Computed properties of PdCo5NiAgIn4 (Pmm2)

PdCo5NiAgIn4 was modelled from PdNi6AuIn4 (Pmm2; itself made from NiIn by substitution) by replacing Au by Ag, then replacing 83.3% of the Ni by Co in an ordered pattern.

How was it computed?
The geometry is from PBE (420 eV cutoff) under symmetry constraints. Values from the machine-learned potential SevenNet-0 follow a separate relaxation.

Computing times, on virtual CPUs of a shared Intel Xeon (Granite Rapids) server
Method | k-points | One run
PBE | 8×7×4 | 1.7 min on 16 CPUs
SevenNet-0 | n/a | under 1 s on 1 CPU
One run is the wall time to compute the 12-atom cell from scratch, at fixed geometry with those k-points, plus any analysis of its bands, orbitals and charges, which differs between methods.

A machine-learned potential finds that this structure, once disturbed, distorts and gains at least 13 meV per atom. The density of states is a broadened average over interpolated bands, and can be 20% or more from the value at the Fermi level itself. The spins were started parallel, and another order may lie lower.

Where are the atoms?
data_PdCo5NiAgIn4
_symmetry_space_group_name_H-M 'Pmm2'
_symmetry_Int_Tables_number 25
_cell_length_a 4.52
_cell_length_b 5.089
_cell_length_c 8.927
_cell_angle_alpha 90
_cell_angle_beta 90
_cell_angle_gamma 90
loop_
_atom_site_label
_atom_site_fract_x
_atom_site_fract_y
_atom_site_fract_z
Co1 0 0.5 0.9934
Co2 0 0.2533 0.7465
Ni1 0 0 0.5047
Co3 0 0.2548 0.2535
Pd1 0 0.5 0.5014
In1 0.5 0.5 0.8112
In2 0 0 0.0002
In3 0.5 0.5 0.165
In4 0.5 0 0.3552
Ag1 0.5 0 0.669

What does the calculation predict?
Property | PBE | SevenNet-0
Formation energy (eV/atom) | 0.178 | 0.153
Spin moment per atom (μB) | 0.54 | n/a
Volume per atom (Å³) | 17.11 | 16.89
Density of states within 0.4 eV of E_F (states/eV per atom) | 1.08 | n/a

It has no band gap in PBE, and the states at the Fermi level are mainly Co d. r2SCAN in a DFT program has no result, as it didn't converge within the allowed steps.

What is known of its stability?
At 0 K, SevenNet-0 finds it unstable, with imaginary vibration at the zone centre (down to 59i cm⁻¹). In PBE it is unstable against its elements.